Relaxed structures: MgIr2Sn2

Films of MgIr2Sn2 were cut with (0001), (10-10) or (11-20) faces. Each has the bulk's composition, and bare surfaces. Indices refer to the conventional cell of the ordered crystal (P-3m1). The in-plane lattice was held at the bulk's, and all atoms relaxed.

The (0001) surface of MgIr2Sn2 (P-3m1), 10.8 Å film, relaxed in r2SCAN:
10
Lattice="4.4717 0 0 -2.2358 3.8726 0 0 0 22.0307" pbc="T T F"
Sn 2.236 1.291 6.506
Ir 0 2.582 7.421
Mg 0 0 8.265
Ir 2.236 1.291 9.254
Sn 0 2.582 10.088
Sn 2.236 1.291 11.943
Ir 0 2.582 12.777
Mg 0 0 13.765
Ir 2.236 1.291 14.61
Sn 0 2.582 15.525

The (0001) surface of MgIr2Sn2 (P-3m1), 10.8 Å film, relaxed in PBEsol:
10
Lattice="4.4606 0 0 -2.2303 3.863 0 0 0 22.0307" pbc="T T F"
Sn 2.23 1.288 6.517
Ir 0 2.575 7.433
Mg 0 0 8.279
Ir 2.23 1.288 9.254
Sn 0 2.575 10.096
Sn 2.23 1.288 11.935
Ir 0 2.575 12.777
Mg 0 0 13.752
Ir 2.23 1.288 14.598
Sn 0 2.575 15.514

The (10-10) surface of MgIr2Sn2 (P-3m1), 11.6 Å film, relaxed in r2SCAN:
15
Lattice="4.4717 0 0 0 5.4285 0 0 0 23.3014" pbc="T T F"
Sn 0 3.526 6.495
Ir 0 0.87 6.703
Mg 2.236 0.147 7.711
Ir 0 4.511 9.005
Sn 0 1.843 9.136
Sn 2.236 3.644 10.34
Ir 2.236 0.952 10.366
Mg 0 0 11.651
Ir 2.236 4.477 12.935
Sn 2.236 1.785 12.961
Sn 0 3.585 14.166
Ir 0 0.917 14.297
Mg 2.236 5.281 15.591
Ir 0 4.559 16.598
Sn 0 1.902 16.806

The (10-10) surface of MgIr2Sn2 (P-3m1), 11.6 Å film, relaxed in PBEsol:
15
Lattice="4.4606 0 0 0 5.4084 0 0 0 23.3014" pbc="T T F"
Sn 0 3.507 6.507
Ir 0 0.861 6.72
Mg 2.23 0.129 7.712
Ir 0 4.504 9.019
Sn 0 1.843 9.145
Sn 2.23 3.626 10.348
Ir 2.23 0.939 10.367
Mg 0 0 11.651
Ir 2.23 4.469 12.934
Sn 2.23 1.783 12.954
Sn 0 3.566 14.157
Ir 0 0.904 14.282
Mg 2.23 5.279 15.589
Ir 0 4.547 16.581
Sn 0 1.901 16.794

The (11-20) surface of MgIr2Sn2 (P-3m1), 8.9 Å film, relaxed in r2SCAN:
20
Lattice="5.4285 0 0 0 7.7452 0 0 0 19.6909" pbc="T T F"
Mg 0 3.873 6.407
Sn 1.88 1.267 6.45
Sn 3.548 6.479 6.45
Ir 4.57 1.26 6.657
Ir 0.858 6.485 6.657
Ir 0.956 2.612 8.67
Sn 3.621 2.566 8.747
Ir 4.472 5.133 8.67
Sn 1.808 5.179 8.747
Mg 0 0 8.806
Sn 1.808 1.307 10.944
Mg 0 3.873 10.885
Sn 3.621 6.439 10.944
Ir 4.472 1.26 11.021
Ir 0.956 6.485 11.021
Ir 0.858 2.612 13.034
Ir 4.57 5.133 13.034
Sn 3.548 2.606 13.241
Sn 1.88 5.139 13.241
Mg 0 0 13.284

The (11-20) surface of MgIr2Sn2 (P-3m1), 8.9 Å film, relaxed in PBEsol:
20
Lattice="5.4084 0 0 0 7.7259 0 0 0 19.6909" pbc="T T F"
Mg 0 3.863 6.393
Sn 1.879 1.264 6.455
Sn 3.529 6.462 6.455
Ir 4.564 1.25 6.667
Ir 0.845 6.476 6.667
Ir 0.944 2.608 8.666
Ir 4.465 5.118 8.666
Mg 0 0 8.817
Sn 3.603 2.557 8.752
Sn 1.805 5.169 8.752
Sn 1.805 1.306 10.939
Mg 0 3.863 10.874
Sn 3.603 6.42 10.939
Ir 4.465 1.255 11.025
Ir 0.944 6.471 11.025
Ir 0.845 2.613 13.024
Ir 4.564 5.113 13.024
Sn 3.529 2.599 13.236
Sn 1.879 5.127 13.236
Mg 0 0 13.298
